VCo2AlO6 (R3)

VCo2AlO6 was derived from VCr2AlO6 (R3; itself made from CrVO3 by substitution) by replacing Cr by Co.

Method
PBE: plane-wave DFT, gave the structure
MACE-MPA-0: machine-learned potential, relaxed for itself
r2SCAN: meta-GGA DFT, at the PBE geometry

Computing times, on virtual CPUs of a shared Intel Xeon (Granite Rapids) server
Method | k-points | One run
PBE | 8×8×8 | 2.1 min on 4 CPUs
r2SCAN | 8×8×8 | 4 min on 2 CPUs
MACE-MPA-0 | n/a | under 1 s on 1 CPU
One run is the wall time to compute the 10-atom cell from scratch, at fixed geometry with those k-points, plus any analysis of its bands, orbitals and charges, which differs between methods.

The density of states is a broadened average over interpolated bands, and can be 20% or more from the value at the Fermi level itself. The orbitals' densities at the program's own Fermi level add up to more than the PBE density of states. Two such values in three are over 10% too low, and some by half. PBE often misses the gap of magnetic compounds like this one. Bulk VCo2AlO6 was computed with parallel spins. At its relaxed geometry under PBE, one antiparallel start ends within 15 meV per magnetic atom, so the true order is left open.

Structure
The crystal is trigonal (R3). Its primitive cell in extended XYZ format, in Å:
10
Lattice="2.4229 1.3989 4.5558 -2.4229 1.3989 4.5558 0 -2.7977 4.5558" pbc="T T T"
O -0.953 1.513 7.93
O 1.787 0.069 7.93
O -0.834 -1.582 7.93
O -1.62 -0.07 5.749
O 0.749 1.438 5.749
O 0.87 -1.368 5.749
Al 0 0 11.546
V 0 0 4.794
Co 0 0 2.148
Co 0 0 8.815

Stability
At 0 K, MACE-MPA-0 finds it unstable against strain.

Properties
Property | Method and value
Spin moment per atom (μB) | r2SCAN gives 0.40
Volume per atom (Å³) | MACE-MPA-0 gives 9.70
Density of states at E_F (states/eV per atom) | r2SCAN gives 0.39

The hybrid HSE06 in a DFT program has no result, as its electronic state failed the program's own checks.